Relaxed structures: CdS

In CdS, one Cd atom in 16 was replaced by Sr or Er. All runs used one cell of 32 atoms, in which the atoms and the lattice relaxed.

CdS (Fm-3m), relaxed in optB88-vdW (CP2K):
{"group": "Fm-3m", "cell": {"a": 5.516}, "sites": [["Cd", "4a", 0, 0, 0], ["S", "4b", 0, 0, 0.5]]}

Sr substituting for Cd in CdS (Fm-3m), 1 in 16, relaxed in PBEsol (our DFT code):
{"group": "Im-3m", "cell": {"a": 10.868}, "sites": [["Cd", "6b", 0, 0, 0.5], ["Cd", "24h", 0, 0.2519, 0.2519], ["S", "8c", 0.25, 0.25, 0.25], ["S", "12d", 0, 0.25, 0.5], ["S", "12e", 0, 0, 0.2622], ["Sr", "2a", 0, 0, 0]]}

Sr substituting for Cd in CdS (Fm-3m), 1 in 16, relaxed in r2SCAN (VASP):
{"group": "Im-3m", "cell": {"a": 11.003}, "sites": [["Cd", "6b", 0, 0, 0.5], ["Cd", "24h", 0, 0.2521, 0.2521], ["S", "8c", 0.25, 0.25, 0.25], ["S", "12d", 0, 0.25, 0.5], ["S", "12e", 0, 0, 0.2618], ["Sr", "2a", 0, 0, 0]]}

Sr substituting for Cd in CdS (Fm-3m), 1 in 16, relaxed in optB88-vdW (CP2K):
{"group": "Im-3m", "cell": {"a": 11.108}, "sites": [["Cd", "6b", 0, 0, 0.5], ["Cd", "24h", 0, 0.2519, 0.2519], ["S", "8c", 0.25, 0.25, 0.25], ["S", "12d", 0, 0.25, 0.5], ["S", "12e", 0, 0, 0.2612], ["Sr", "2a", 0, 0, 0]]}

Er substituting for Cd in CdS (Fm-3m), 1 in 16, spin-polarized, relaxed in PBEsol (our DFT code):
{"group": "Im-3m", "cell": {"a": 10.831}, "sites": [["Cd", "6b", 0, 0, 0.5], ["Cd", "24h", 0, 0.2514, 0.2514], ["Er", "2a", 0, 0, 0], ["S", "8c", 0.25, 0.25, 0.25], ["S", "12d", 0, 0.25, 0.5], ["S", "12e", 0, 0, 0.2532]]}

Er substituting for Cd in CdS (Fm-3m), 1 in 16, spin-polarized, relaxed in r2SCAN (VASP):
{"group": "Im-3m", "cell": {"a": 10.964}, "sites": [["Cd", "6b", 0, 0, 0.5], ["Cd", "24h", 0, 0.2516, 0.2516], ["Er", "2a", 0, 0, 0], ["S", "8c", 0.25, 0.25, 0.25], ["S", "12d", 0, 0.25, 0.5], ["S", "12e", 0, 0, 0.2517]]}
